Relaxed structures: Sn3Ge5S8

The Ge and Sn atoms of Sn3Ge5S8 were arranged in different patterns on the sites that they share. All patterns used one cell of 16 atoms with 8 of these sites, and the atoms and the lattice relaxed.

Sn3Ge5S8 (Cm), Cm order with 25% unlike pairs, relaxed in PBEsol (GPAW):
{"group": "Cm", "cell": {"a": 6.794, "b": 3.86, "c": 25.497, "beta": 94.56}, "sites": [["Ge", "2a", 0.0041, 0.5, 0.4944], ["Ge", "2a", 0.1246, 0.5, 0.867], ["Ge", "2a", 0.1344, 0, 0.3767], ["Ge", "2a", 0.2532, 0, 0.7499], ["Ge", "2a", 0.2556, 0.5, 0.2591], ["S", "2a", 0.0367, 0.5, 0.6893], ["S", "2a", 0.0387, 0, 0.1986], ["S", "2a", 0.1577, 0, 0.5521], ["S", "2a", 0.1582, 0.5, 0.0616], ["S", "2a", 0.2807, 0, 0.9245], ["S", "2a", 0.286, 0.5, 0.4341], ["S", "2a", 0.4096, 0.5, 0.807], ["S", "2a", 0.4128, 0, 0.3162], ["Sn", "2a", 0.3643, 0, 0.1318], ["Sn", "2a", 0.3672, 0.5, 0.6223], ["Sn", "2a", 0.4851, 0.5, 0.9945]]}

Sn3Ge5S8 (Cm), Cm order with 38% unlike pairs, relaxed in PBEsol (GPAW):
{"group": "Cm", "cell": {"a": 6.789, "b": 3.861, "c": 25.479, "beta": 94.58}, "sites": [["Ge", "2a", 0.0039, 0, 0.0111], ["Ge", "2a", 0.0114, 0.5, 0.5016], ["Ge", "2a", 0.1422, 0, 0.3838], ["Ge", "2a", 0.2533, 0, 0.7567], ["Ge", "2a", 0.2638, 0.5, 0.266], ["S", "2a", 0.0428, 0.5, 0.6962], ["S", "2a", 0.0456, 0, 0.2052], ["S", "2a", 0.1648, 0, 0.5591], ["S", "2a", 0.1656, 0.5, 0.0681], ["S", "2a", 0.2932, 0.5, 0.4411], ["S", "2a", 0.2932, 0, 0.9506], ["S", "2a", 0.4146, 0.5, 0.8137], ["S", "2a", 0.4196, 0, 0.323], ["Sn", "2a", 0.1213, 0.5, 0.8839], ["Sn", "2a", 0.3729, 0.5, 0.6295], ["Sn", "2a", 0.3747, 0, 0.1384]]}

Sn3Ge5S8 (Cm), Cm order with 12% unlike pairs, relaxed in PBEsol (GPAW):
{"group": "Cm", "cell": {"a": 6.816, "b": 3.855, "c": 25.498, "beta": 94.39}, "sites": [["Ge", "2a", 0.0197, 0.5, 0.5088], ["Ge", "2a", 0.1444, 0, 0.3907], ["Ge", "2a", 0.2585, 0, 0.7447], ["Ge", "2a", 0.2639, 0.5, 0.2731], ["Ge", "2a", 0.3924, 0.5, 0.627], ["S", "2a", 0.0405, 0.5, 0.6842], ["S", "2a", 0.0458, 0, 0.2124], ["S", "2a", 0.1651, 0.5, 0.0757], ["S", "2a", 0.1679, 0, 0.5661], ["S", "2a", 0.2868, 0, 0.9387], ["S", "2a", 0.2941, 0.5, 0.4479], ["S", "2a", 0.4108, 0.5, 0.8019], ["S", "2a", 0.4198, 0, 0.3299], ["Sn", "2a", 0.1146, 0.5, 0.8721], ["Sn", "2a", 0.3708, 0, 0.1459], ["Sn", "2a", 0.4879, 0.5, 0.0091]]}
